Relaxed structures: Pb3Sn2S3Se2

In Pb3Sn2S3Se2, a fraction x of the Se atoms was replaced by Te. Every composition used one cell of 20 atoms with 4 of these sites, and the atoms and the lattice relaxed.

Pb3Sn2S3Se2 (Cm), relaxed in PBEsol (VASP):
{"group": "Cm", "cell": {"a": 7.246, "b": 4.185, "c": 17.257, "beta": 98.12}, "sites": [["Pb", "2a", 0.0997, 0.5, 0.7964], ["Pb", "2a", 0.2, 0, 0.5981], ["Pb", "2a", 0.3999, 0, 0.1972], ["S", "2a", 0.198, 0.5, 0.0968], ["S", "2a", 0.3976, 0.5, 0.6964], ["S", "2a", 0.4982, 0, 0.4975], ["Se", "2a", 0.1002, 0, 0.3039], ["Se", "2a", 0.3002, 0, 0.9033], ["Sn", "2a", 0.0027, 0, 0.0049], ["Sn", "2a", 0.3036, 0.5, 0.4057]]}

Pb3Sn2S3Te2 (Cm), relaxed in PBEsol (VASP):
{"group": "Cm", "cell": {"a": 7.42, "b": 4.283, "c": 17.611, "beta": 98.13}, "sites": [["Pb", "2a", 0.097, 0.5, 0.7861], ["Pb", "2a", 0.2011, 0, 0.5979], ["Pb", "2a", 0.399, 0, 0.192], ["S", "2a", 0.1966, 0.5, 0.0963], ["S", "2a", 0.3944, 0.5, 0.691], ["S", "2a", 0.4985, 0, 0.5019], ["Sn", "2a", 0.0055, 0, 0.0106], ["Sn", "2a", 0.3082, 0.5, 0.4164], ["Te", "2a", 0.1006, 0, 0.3065], ["Te", "2a", 0.2991, 0, 0.9013]]}
